Crystal record: URh2Pb2 (I4/mmm)

URh2Pb2 was derived from URh2Ge2 (I4/mmm) by replacing Ge by Pb.

How was it computed?
VASP relaxed the cell in PBEsol, with PBE PAW potentials (Rh_pv, Pb_d, U), a 500 eV cutoff, Gaussian smearing of 0.1 eV. A copy was also relaxed with the hybrid HSE06 (our DFT code).

Computing times, on virtual CPUs of a shared AMD EPYC server
Method | k-points | One run
PBEsol (VASP) | 8×8×3 | not given
HISS (our DFT code) | 8×8×3 | 5.1 min on 16 CPUs
HSE06 (our DFT code) | 8×8×3 | 6.2 min on 16 CPUs
One run is the wall time to compute the 10-atom cell from scratch, at fixed geometry with those k-points, plus any analysis of its bands, orbitals and charges, which differs between methods.

A machine-learned potential finds that this structure, once disturbed, distorts and gains at least 415 meV per atom. Several 5f metals to which DFT gives moments, such as δ-Pu and UAl2, really have no magnetic order. Spin-orbit coupling is strong in a 5f shell, and a method leaves it out unless its name or settings say otherwise. Spin-orbit coupling splits 5f bands by about 1 eV, so the gaps, masses and densities of states of a method without it are rough. PBEsol: Without a Hubbard U, the 5f levels lie too near the Fermi level, and PBEsol's volumes for magnetic 5f compounds are typically 4 to 5% below the measured ones. HSE06: A partly filled 5f shell can settle in one of several states, which need not be the lowest, nor the same in every cell. HSE06 tends to make a metal's bands too wide and its moments too large, so a GGA is often nearer to measurement. The density of states is a broadened average over interpolated bands, and can be 20% or more from the value at the Fermi level itself. Bulk URh2Pb2 was computed with one antiparallel order, which can lower its symmetry. At its relaxed geometry under PBEsol, the parallel order ends within 15 meV per magnetic atom, so the true order is left open.

Where are the atoms?
The crystal is tetragonal (I4/mmm). Its 10-atom cell in POSCAR format:
URh2Pb2
1.0
-4.2606 0 0
0 0 -4.2606
0 -11.9644 0
Pb Rh U
4 4 2
Direct
0.5 0.5 0.1215
0 0 0.3785
0 0 0.6215
0.5 0.5 0.8785
0.5 0 0.25
0 0.5 0.25
0 0.5 0.75
0.5 0 0.75
0 0 0
0.5 0.5 0.5

What does the calculation predict?
Method | Formation energy (eV/atom) | Volume per atom (Å³) | Density of states within 0.4 eV of E_F (states/eV per atom)
PBEsol | 0.315 | 21.72 | 1.79
HSE06 | −0.316 | 22.78 | 0.37

It has no band gap in PBEsol, and the states at the Fermi level are mainly U f. It has none in HISS or HSE06 either. PBEsol in our DFT code has no result, as its electronic state failed the program's own checks. OFR2 in the program VASP has no result, as it failed a test of convergence.

What is known of its stability?
In PBEsol it is unstable against its elements.